Computed properties of Ag2SiSe2S (Cmc21)

This crystal was modelled from Cu2SiS3 (Cmc21) by replacing 66.7% of the S by Se in an ordered pattern, then replacing Cu by Ag.

How was it computed?
We optimised the atoms and lattice with plane-wave r2SCAN in VASP, keeping the symmetry. For comparison we relaxed it with the hybrid HSE06 (VASP) and PBEsol (VASP).

Computing times, on virtual CPUs of a shared Intel Xeon server
Method | k-points | One run
r2SCAN (VASP) | 4×4×4 | 3.8 min on 6 CPUs
PBEsol (VASP) | 4×4×4 | 3.3 min on 1 CPU
r2SCAN+rVV10 (VASP) | 4×4×4 | 13 min on 2 CPUs
HSE06 (VASP) | 3×3×3 | 6 min on 16 CPUs
RS-DDH (VASP) | 2×2×2 | 2.7 min on 4 CPUs
One run is the wall time to compute the 12-atom cell from scratch, at fixed geometry with those k-points, plus any analysis of its bands, orbitals and charges, which differs between methods. One run of RS-DDH (VASP) leaves out the run for its permittivity. Semilocal runs correct the energies, forces and stresses of HSE06 (VASP) for a coarse k-mesh, and a single run's time leaves them out.

The formation energy's elemental references include the S8 molecule. The HSE06 k-mesh is coarse, which can put its gap about 0.05 eV off.

Where are the atoms?
The crystal is orthorhombic (Cmc21). Its primitive cell in POSCAR format:
Ag2SiSe2S
1.0
6.0283 -3.6182 0
6.0283 3.6182 0
0 0 6.4064
Si S Se Ag
2 2 4 4
Direct
0.6491 0.3509 0.4706
0.3509 0.6491 0.9706
0.6248 0.3752 0.8234
0.3752 0.6248 0.3234
0.9514 0.3646 0.3929
0.0486 0.6354 0.8929
0.6354 0.0486 0.3929
0.3646 0.9514 0.8929
0.9924 0.2773 0.991
0.0076 0.7227 0.491
0.7227 0.0076 0.991
0.2773 0.9924 0.491

Si has 2 S at 2.19 to 2.27 and 2 Se at 2.23 Å.

What does the calculation predict?
Property | r2SCAN | HSE06 | PBEsol
Band gap (eV) | 1.16 | 1.84 | 0.62
Formation energy (eV/atom) | −0.362 | −0.392 | −0.272
Volume per atom (Å³) | 23.29 | 23.67 | 22.50
Harmonic-mean electron mass (m_e) | 0.187 | 0.192 | 0.137
Harmonic-mean hole mass (m_e) | 0.92 | 0.95 | 0.77

In r2SCAN the gap is indirect; the valence edge is mainly Se p and Ag d. VdW-DF2 in the program VASP disagrees on the volume per atom, giving 26.35 Å³.

What is known of its stability?
At 0 K, the machine-learned potential MACE-MPA-0 finds no imaginary vibration in a supercell of 24 atoms.